Relaxed structures: NiAuSn2

Films of NiAuSn2 were cut with (10-10) or (11-20) faces. Each has the bulk's composition, and bare surfaces. The in-plane lattice was held at the bulk's, and all atoms relaxed.

The (10-10) surface of NiAuSn2 (P-3m1), 10.9 Å film, relaxed in PBE (VASP):
12
Lattice="4.1787 0 0 0 5.3487 0 0 0 22.6501" pbc="T T F"
Sn 0 1.134 6.605
Au 2.089 2.736 7.73
Ni 2.089 0.059 7.784
Sn 0 4.224 8.865
Sn 2.089 1.139 10.137
Ni 0 0 11.325
Au 0 2.674 11.325
Sn 2.089 4.21 12.513
Sn 0 1.125 13.786
Au 2.089 2.613 14.92
Ni 2.089 5.29 14.866
Sn 0 4.214 16.045

The (11-20) surface of NiAuSn2 (P-3m1), 12.5 Å film, relaxed in PBE (VASP):
24
Lattice="5.3487 0 0 0 7.2378 0 0 0 23.4466" pbc="T T F"
Sn 4.256 1.251 6.462
Sn 1.093 5.987 6.462
Au 2.674 3.619 6.619
Ni 0 3.619 6.667
Au 2.674 0 8.503
Ni 0 0 8.594
Sn 1.111 2.372 8.609
Sn 4.238 4.866 8.609
Sn 4.201 1.194 10.66
Ni 0 3.619 10.693
Au 2.674 3.619 10.657
Sn 1.148 6.043 10.66
Ni 0 0 12.754
Au 2.674 0 12.79
Sn 1.148 2.425 12.787
Sn 4.201 4.813 12.787
Sn 4.238 1.247 14.837
Sn 1.111 5.991 14.837
Ni 0 3.619 14.853
Au 2.674 3.619 14.943
Ni 0 0 16.78
Au 2.674 0 16.827
Sn 1.093 2.368 16.985
Sn 4.256 4.87 16.985
